Relaxed structures: GaAlAsSb

One point defect at a time was put into GaAlAsSb: Al vacancy; As vacancy; Ga-on-Sb antisite. The perfect cell has 28 atoms. Its lattice was held, and the atoms relaxed.

A neutral Al vacancy in GaAlAsSb (R3m), 28-atom cell, spin-polarized, relaxed in PBE (VASP):
{"group": "R3", "cell": {"a": 11.235, "c": 20.765}, "sites": [["Al", "9b", 0.0567, 0.2486, 0.66], ["Al", "9b", 0.1437, 0.7258, 0.9954], ["As", "3a", 0, 0, 0.8876], ["As", "9b", 0.0491, 0.2408, 0.5402], ["As", "9b", 0.1414, 0.7155, 0.8757], ["Ga", "3a", 0, 0, 0.5057], ["Ga", "9b", 0.0468, 0.2355, 0.1702], ["Ga", "9b", 0.1507, 0.7115, 0.5058], ["Sb", "3a", 0, 0, 0.3755], ["Sb", "9b", 0.0373, 0.1983, 0.0398], ["Sb", "9b", 0.1467, 0.7213, 0.3749]]}

A neutral As vacancy in GaAlAsSb (R3m), 28-atom cell, relaxed in PBE (VASP):
27
Lattice="6.3697 -1.2259 -6.9215 2.1232 -6.1293 6.9215 -4.2465 -4.9034 -6.9215" pbc="T T T"
As 2.052 -6.141 -11.242
Sb 4.184 -7.383 -7.973
Sb 2.062 -3.626 -7.82
Sb -0.218 -7.454 -7.6
Al 4.165 -4.913 -6.884
Al 2.073 -8.567 -6.847
Al 0.007 -4.936 -6.788
As 4.207 -4.943 -4.382
As 2.204 -8.51 -4.326
As -0.01 -4.885 -4.311
Ga -2.159 -6.306 -3.874
Ga 6.52 -6.028 -3.915
Ga 4.285 -9.816 -3.564
Ga 0 -2.455 -3.521
Ga 4.219 -2.543 -3.47
Ga 0.518 -10.092 -3.374
Ga 2.1 -6.023 -3.415
Sb 6.365 -6.057 -1.099
Sb -0.049 -9.82 -0.801
Sb 0.002 -2.468 -0.783
Sb 2.08 -5.882 -0.656
Al 4.248 -7.257 0.026
Al -0.044 -7.307 0.072
Al 8.331 -7.338 0.103
Al 1.85 -3.504 0.912
As 4.286 -7.418 2.543
As 0.009 -7.377 2.563

A neutral Ga-on-Sb antisite in GaAlAsSb (R3m), 28-atom cell, spin-polarized, relaxed in PBE (VASP):
{"group": "R3", "cell": {"a": 11.235, "c": 20.765}, "sites": [["Al", "3a", 0, 0, 0.2798], ["Al", "9b", 0.0517, 0.2413, 0.9474], ["Al", "9b", 0.1548, 0.7094, 0.279], ["As", "3a", 0, 0, 0.1604], ["As", "9b", 0.0472, 0.2366, 0.8285], ["As", "9b", 0.1429, 0.714, 0.1602], ["Ga", "3a", 0, 0, 0.6661], ["Ga", "3a", 0, 0, 0.7842], ["Ga", "9b", 0.0476, 0.2393, 0.4575], ["Ga", "9b", 0.1437, 0.7171, 0.7911], ["Sb", "9b", 0.0544, 0.2435, 0.328], ["Sb", "9b", 0.1428, 0.7193, 0.6613]]}
